Computed properties of Mo4S2SeTe5 (Pm)

The starting structure is that of MoTe2 (P6_3/mmc), with 1/4 of the Te replaced by S and 1/8 of the Te replaced by Se in one ordered arrangement.

VASP relaxed the cell in rev-vdW-DF2, with PBE PAW potentials (S, Se, Mo_sv, Te), a 450 eV cutoff, Gaussian smearing of 0.1 eV. That geometry also served for the hybrid HSE06 (VASP), r2SCAN+rVV10 (VASP) and PBE (Quantum ESPRESSO).

Computing times, on virtual CPUs of a shared server
Method | k-points | One run
rev-vdW-DF2 (VASP) | 5×9×2 | not given
PBE (Quantum ESPRESSO) | 5×9×2 | 5.5 min on 6 CPUs
r2SCAN+rVV10 (VASP) | 5×9×2 | not given
HSE06 (VASP) | 3×5×1 | not given
One run is the wall time to compute the 12-atom cell from scratch, at fixed geometry with those k-points, plus any analysis of its bands, orbitals and charges, which differs between methods.

Spin-orbit coupling is left out of the properties listed below, though the crystal holds Te. The formation energy's elemental references include the S8 molecule.

The crystal is monoclinic (Pm). Its primitive cell in extended XYZ format, in Å:
12
Lattice="-5.897 0 -0.003 0 -3.4108 0 0.0083 0 13.6421" pbc="T T T"
S -3.921 -1.705 11.712
S -1.968 -1.705 5.046
Se -4.93 0 5.205
Mo -3.913 -1.705 3.594
Mo -4.84 0 10.242
Mo -1.018 0 3.577
Mo -2.009 -1.705 10.249
Te -3.918 -1.705 8.315
Te -4.913 0 1.719
Te -0.963 0 8.411
Te -1.981 -1.705 1.678
Te -0.959 0 12.087

Property | Method and value
Band gap (eV) | rev-vdW-DF2 gives 0.54, HSE06 gives 1.00, r2SCAN+rVV10 gives 0.65, PBE gives 0.53
Formation energy (eV/atom) | rev-vdW-DF2 gives −0.470
Volume per atom (Å³) | rev-vdW-DF2 gives 22.87
Harmonic-mean hole mass (m_e) | rev-vdW-DF2 gives 1.41, PBE gives 1.28

In rev-vdW-DF2 the gap is indirect; the valence edge is mainly Mo d; the conduction edge is mainly Mo d.